Relaxed structures: MnRh2O4

Shear strain was applied to MnRh2O4 between [001] and [110]. The strain is the decrease of the right angle between them, in hundredths of a radian. Only the atoms relaxed in the strained cells.

MnRh2O4 (Fd-3m), +2.25% shear strain between [001] and [110], spin-polarized, relaxed in PBE:
{"group": "C2/m", "cell": {"a": 10.491, "b": 6.122, "c": 6.123, "beta": 124.4}, "sites": [["Mn", "4i", 0.1249, 0.5, 0.8783], ["O", "4i", 0.2386, 0, 0.2612], ["O", "4i", 0.2388, 0, 0.7161], ["O", "8j", 0.0113, 0.2274, 0.261], ["Rh", "2a", 0, 0, 0], ["Rh", "2c", 0, 0, 0.5], ["Rh", "4f", 0.25, 0.25, 0.5]]}

MnRh2O4 (Fd-3m), +4.5% shear strain between [001] and [110], spin-polarized, relaxed in PBE:
{"group": "C2/m", "cell": {"a": 10.379, "b": 6.122, "c": 6.124, "beta": 123.54}, "sites": [["Mn", "4i", 0.1247, 0.5, 0.8817], ["O", "4i", 0.2385, 0, 0.261], ["O", "4i", 0.239, 0, 0.7162], ["O", "8j", 0.0113, 0.2274, 0.2607], ["Rh", "2a", 0, 0, 0], ["Rh", "2c", 0, 0, 0.5], ["Rh", "4f", 0.25, 0.25, 0.5]]}

MnRh2O4 (Fd-3m), +6.75% shear strain between [001] and [110], spin-polarized, relaxed in PBE:
{"group": "C2/m", "cell": {"a": 10.267, "b": 6.122, "c": 6.126, "beta": 122.67}, "sites": [["Mn", "4i", 0.1244, 0.5, 0.885], ["O", "4i", 0.2386, 0, 0.2609], ["O", "4i", 0.2392, 0, 0.7163], ["O", "8j", 0.0113, 0.2274, 0.2604], ["Rh", "2a", 0, 0, 0], ["Rh", "2c", 0, 0, 0.5], ["Rh", "4f", 0.25, 0.25, 0.5]]}
